Relaxed structures: Ga4B3As7

In Ga4B3As7, every As atom was replaced by N, P or Sb. Each began in the structure of Ga4B3As7, and the atoms and the lattice relaxed within its symmetry.

Ga4B3As7 (R3), relaxed in HSE06 (VASP):
{"group": "R3", "cell": {"a": 9.871, "c": 9.148}, "sites": [["As", "3a", 0, 0, 0.1439], ["As", "9b", 0.0774, 0.4895, 0.4457], ["As", "9b", 0.1249, 0.719, 0.0894], ["B", "9b", 0.1419, 0.7089, 0.8583], ["Ga", "3a", 0, 0, 0.8784], ["Ga", "9b", 0.0508, 0.2434, 0.5159]]}

Ga4B3N7 (R3), relaxed in PBEsol (VASP):
{"group": "R3", "cell": {"a": 7.704, "c": 7.115}, "sites": [["B", "9b", 0.14, 0.7129, 0.8588], ["Ga", "3a", 0, 0, 0.8823], ["Ga", "9b", 0.05, 0.2423, 0.5143], ["N", "3a", 0, 0, 0.1516], ["N", "9b", 0.0724, 0.4904, 0.4472], ["N", "9b", 0.1192, 0.7199, 0.0851]]}

Ga4B3N7 (R3), relaxed in r2SCAN (VASP):
{"group": "R3", "cell": {"a": 7.727, "c": 7.131}, "sites": [["B", "9b", 0.1396, 0.7136, 0.8587], ["Ga", "3a", 0, 0, 0.8822], ["Ga", "9b", 0.0496, 0.2423, 0.5143], ["N", "3a", 0, 0, 0.1506], ["N", "9b", 0.0727, 0.4904, 0.4472], ["N", "9b", 0.1194, 0.7195, 0.0855]]}

Ga4B3P7 (R3), relaxed in PBEsol (VASP):
{"group": "R3", "cell": {"a": 9.41, "c": 8.722}, "sites": [["B", "9b", 0.1419, 0.7079, 0.8581], ["Ga", "3a", 0, 0, 0.8797], ["Ga", "9b", 0.0507, 0.2429, 0.5156], ["P", "3a", 0, 0, 0.1467], ["P", "9b", 0.0758, 0.4904, 0.4464], ["P", "9b", 0.1235, 0.7192, 0.0877]]}

Ga4B3P7 (R3), relaxed in r2SCAN (VASP):
{"group": "R3", "cell": {"a": 9.447, "c": 8.753}, "sites": [["B", "9b", 0.1417, 0.7086, 0.8581], ["Ga", "3a", 0, 0, 0.8781], ["Ga", "9b", 0.0504, 0.2429, 0.5161], ["P", "3a", 0, 0, 0.1445], ["P", "9b", 0.0762, 0.4896, 0.4464], ["P", "9b", 0.124, 0.7187, 0.0885]]}

Ga4B3Sb7 (R3), relaxed in PBEsol (VASP):
{"group": "R3", "cell": {"a": 10.699, "c": 9.919}, "sites": [["B", "9b", 0.1423, 0.7082, 0.8582], ["Ga", "3a", 0, 0, 0.8786], ["Ga", "9b", 0.0506, 0.2427, 0.5158], ["Sb", "3a", 0, 0, 0.1426], ["Sb", "9b", 0.0766, 0.2543, 0.7784], ["Sb", "9b", 0.1262, 0.7189, 0.0905]]}

Ga4B3Sb7 (R3), relaxed in r2SCAN (VASP):
{"group": "R3", "cell": {"a": 10.753, "c": 9.967}, "sites": [["B", "9b", 0.1422, 0.7087, 0.8582], ["Ga", "3a", 0, 0, 0.8769], ["Ga", "9b", 0.0505, 0.2427, 0.5164], ["Sb", "3a", 0, 0, 0.1404], ["Sb", "9b", 0.0755, 0.2539, 0.7784], ["Sb", "9b", 0.1268, 0.7185, 0.0912]]}

Ga4B3P7 (R3), held on the lattice of Ga4B3As7, relaxed in HSE06 (VASP):
{"group": "R3", "cell": {"a": 9.871, "c": 9.148}, "sites": [["B", "9b", 0.1408, 0.7106, 0.8582], ["Ga", "3a", 0, 0, 0.8769], ["Ga", "9b", 0.0513, 0.2453, 0.5164], ["P", "3a", 0, 0, 0.1422], ["P", "9b", 0.0759, 0.4893, 0.4469], ["P", "9b", 0.1239, 0.7181, 0.0888]]}

Ga4B3P7 (R3), held on the lattice of Ga4B3As7, relaxed in PBEsol (VASP):
{"group": "R3", "cell": {"a": 9.857, "c": 9.138}, "sites": [["B", "9b", 0.1409, 0.7103, 0.8582], ["Ga", "3a", 0, 0, 0.8773], ["Ga", "9b", 0.0514, 0.2452, 0.5163], ["P", "3a", 0, 0, 0.1431], ["P", "9b", 0.0757, 0.4895, 0.4469], ["P", "9b", 0.1237, 0.7183, 0.0885]]}

Ga4B3P7 (R3), held on the lattice of Ga4B3As7, relaxed in r2SCAN (VASP):
{"group": "R3", "cell": {"a": 9.885, "c": 9.158}, "sites": [["B", "9b", 0.1406, 0.7111, 0.8582], ["Ga", "3a", 0, 0, 0.876], ["Ga", "9b", 0.0509, 0.245, 0.5167], ["P", "3a", 0, 0, 0.1411], ["P", "9b", 0.0764, 0.4889, 0.4468], ["P", "9b", 0.1243, 0.7178, 0.0893]]}
